Relaxed structures: Mn3Si

Biaxial strain was applied to Mn3Si in the (001) plane. Positive strain is tensile. The atoms and the rest of the lattice relaxed, so that the only stress is the imposed one.

Mn3Si (Fm-3m), -0.5% biaxial strain in the (001) plane, spin-polarized, relaxed in PBEsol (VASP) (doubtful):
{"group": "I4/mmm", "cell": {"a": 3.916, "c": 5.597}, "sites": [["Mn", "2a", 0, 0, 0], ["Mn", "4d", 0, 0.5, 0.25], ["Si", "2b", 0, 0, 0.5]]}

Mn3Si (Fm-3m), +0.5% biaxial strain in the (001) plane, spin-polarized, relaxed in PBEsol (VASP) (doubtful):
{"group": "I4/mmm", "cell": {"a": 3.955, "c": 5.535}, "sites": [["Mn", "2a", 0, 0, 0], ["Mn", "4d", 0, 0.5, 0.25], ["Si", "2b", 0, 0, 0.5]]}

Mn3Si (Fm-3m), +1% biaxial strain in the (001) plane, spin-polarized, relaxed in PBEsol (VASP) (doubtful):
{"group": "I4/mmm", "cell": {"a": 3.975, "c": 5.505}, "sites": [["Mn", "2a", 0, 0, 0], ["Mn", "4d", 0, 0.5, 0.25], ["Si", "2b", 0, 0, 0.5]]}

Mn3Si (Fm-3m), +1% biaxial strain in the (001) plane, other dimensions held, spin-polarized, relaxed in PBEsol (VASP) (doubtful):
{"group": "I4/mmm", "cell": {"a": 3.975, "c": 5.566}, "sites": [["Mn", "2a", 0, 0, 0], ["Mn", "4d", 0, 0.5, 0.25], ["Si", "2b", 0, 0, 0.5]]}
